Computed properties of NbW5V2 (I4/mmm)

NbW5V2 was built from NbW5Mo2 (I4/mmm) by replacing Mo by V.

How was it computed?
Our DFT code relaxed the cell in r2SCAN, with our DFT code's soft PAW datasets, plane waves to 500 eV, Gaussian smearing of 0.1 eV. A copy was also relaxed with the hybrid HSE06 (our DFT code) and PBEsol (our DFT code).

Computing times, on virtual CPUs of a shared AMD EPYC server
Method | k-points | One run
r2SCAN (our DFT code) | 9×9×9 | 37 s on 1 CPU
PBEsol (our DFT code) | 9×9×9 | 37 s on 1 CPU
rMS-RPBEl (VASP) | 9×9×9 | not given
r2SCAN+SOC (our DFT code) | 9×9×9 | 2.3 min on 12 CPUs
HSE06 (our DFT code) | 7×7×7 | 60 s on 6 CPUs
One run is the wall time to compute the 8-atom cell from scratch, at fixed geometry with those k-points, plus any analysis of its bands, orbitals and charges, which differs between methods.

The resistivity is only the part that phonons cause in a perfect, ordered crystal, by the Boltzmann equation with harmonic phonons and no thermal expansion. In tests, half of 74 compounds measured 1.1 to 2 times r2SCAN's value, or 1.2 to 2.1 times PBEsol's, in part from their defects. A quarter measured more, carbides often several times as much, and a few about a third less than was computed. Spin-orbit coupling is left out, and can matter with W: in tests with Ta, W, Re, Ir and Pt, leaving it out put the resistivity 4 to 36% low. The mean over directions is the inverse of the mean conductivity, and is near a polycrystal's value. HSE06 tends to make a metal's bands too wide and its moments too large, so a GGA is often nearer to measurement.

Where are the atoms?
{"space_group": "I4/mmm (No. 139)", "abc_angstrom": [6.265, 6.265, 6.289], "angles": [90, 90, 90], "sites": [["Nb", "2a", 0, 0, 0], ["V", "4c", 0, 0.5, 0], ["W", "2b", 0, 0, 0.5], ["W", "8f", 0.25, 0.25, 0.25]]}

What does the calculation predict?
Method | Formation energy (eV/atom) | Volume per atom (Å³) | Resistivity from phonons at 300 K (mean over directions), in μΩ cm | Bulk modulus (GPa)
r2SCAN | −0.050 | 15.43 | 4.61 | n/a
HSE06 | −0.052 | 15.29 | n/a | 281
PBEsol | −0.055 | 15.17 | 4.22 | 275

It has no band gap in r2SCAN, and the states at the Fermi level are mainly W d and V d. It has none in HSE06 either.

What is known of its stability?
At 0 K, r2SCAN finds no imaginary vibration in a supercell of 64 atoms.